Crystal record: Ru5Pt2Ni (R-3m)

This crystal was derived from Ru5Co2Ni (R-3m; itself made from IrCoAl2 by substitution) by replacing Co by Pt.

Method
Structure relaxed by r2SCAN in the program VASP. Relaxed separately: PBEsol (VASP) and the machine-learned potential MACE-MPA-0.

Computing times, on virtual CPUs of a shared Intel Xeon server
Method | k-points | One run
r2SCAN (VASP) | 11×11×11 | not given
r2SCAN (GPAW) | 11×11×11 | 99 min on 8 CPUs
PBEsol (VASP) | 11×11×11 | not given
SCAN+rVV10 (VASP) | 11×11×11 | not given
MACE-MPA-0 | n/a | under 1 s on 1 CPU
PBEsol+DMFT (w2dynamics) | 10×10×10 | not given
One run is the wall time to compute the 8-atom cell from scratch, at fixed geometry with those k-points, plus any analysis of its bands, orbitals and charges, which differs between methods. DMFT's k-points and times are for primitive cells, which can have fewer atoms, and one run covers its bands and all the iterations of its loop.

A machine-learned potential finds that this structure, once disturbed, distorts and gains at least 326 meV per atom. r2SCAN tends to overstate a metal's moments. The density of states is a broadened average over interpolated bands, and can be 20% or more from the value at the Fermi level itself. The spins were started parallel, and another order may lie lower.

Properties
Property | r2SCAN | PBEsol | MACE-MPA-0
Formation energy (eV/atom) | 0.400 | 0.435 | 0.396
Spin moment per atom (μB) | 0.48 | 0.11 | n/a
Volume per atom (Å³) | 14.15 | 13.78 | 14.36
Density of states at E_F (states/eV per atom) | 1.16 | 1.56 | n/a

It has no band gap in r2SCAN, and the states at the Fermi level are mainly Ru d. Dynamical mean-field theory (PBEsol+DMFT in w2dynamics; U = 8.5 eV and J = 0.93 eV on Ni d; U = 4.7 eV and J = 0.62 eV on Ru d) describes the paramagnet at 600 K. Such results depend on U and J. The paramagnet is a Fermi liquid. It has a mass enhancement of 1.5 and no large unscreened d moment.

Stability
At 0 K, MACE-MPA-0 finds it unstable against strain. In r2SCAN it is unstable against its elements.

Structure
The crystal is trigonal (R-3m). Its primitive cell in POSCAR format:
Ru5Pt2Ni
1.0
2.1586 3.7388 0
-2.1586 3.7388 0
0 -2.4925 7.0132
Pt Ni Ru
2 1 5
Direct
0.2399 0.2399 0.7197
0.7601 0.7601 0.2803
0 0 0
0.6315 0.6315 0.8945
0.3685 0.3685 0.1055
0.1126 0.1126 0.3377
0.8874 0.8874 0.6623
0.5 0.5 0.5